Crystal record: La3Rh4Ga4 (Immm)

La3Rh4Ga4 was modelled from La3Rh4Ge4 (Immm) by replacing Ge by Ga.

r2SCAN: meta-GGA DFT (VASP), gave the structure
PBEsol: plane-wave DFT (Quantum ESPRESSO), relaxed for itself
PET-OMAD-S: machine-learned potential, relaxed for itself
BEEF-vdW: plane-wave DFT (VASP), relaxed for itself

Computing times, on virtual CPUs of a shared Intel Xeon server
Method | k-points | One run
r2SCAN (VASP) | 7×7×7 | not given
PBEsol (Quantum ESPRESSO) | 7×7×7 | 9.9 min on 16 CPUs
BEEF-vdW (VASP) | 7×7×7 | not given
PET-OMAD-S | n/a | under 1 s on 1 CPU
One run is the wall time to compute the 11-atom cell from scratch, at fixed geometry with those k-points, plus any analysis of its bands, orbitals and charges, which differs between methods.

BEEF-vdW is a GGA with nonlocal correlation for dispersion forces, fitted with surface chemistry in mind. The density of states is a broadened average over interpolated bands, and can be 20% or more from the value at the Fermi level itself.

Formation energy (eV/atom): r2SCAN gives −0.859, PBEsol gives −0.752, PET-OMAD-S gives −0.770, BEEF-vdW gives −0.790
Volume per atom (Å³): r2SCAN gives 20.89, PBEsol gives 20.26, PET-OMAD-S gives 19.99, BEEF-vdW gives 21.51
Density of states within 0.4 eV of E_F (states/eV per atom): r2SCAN gives 0.63, PBEsol gives 0.67, BEEF-vdW gives 0.71

It has no band gap in r2SCAN.

At 0 K, PET-OMAD-S finds it unstable against strain.

The crystal is orthorhombic, Immm (No. 71), with a = 4.250 Å, b = 4.377 Å, c = 24.708 Å. Its sites are Ga 4i (0, 0, 0.4483), 4j (1/2, 0, 0.2003); Rh 4i (0, 0, 0.2507), 4j (1/2, 0, 0.0985); La 2a (0, 0, 0), 4j (0, 1/2, 0.1512).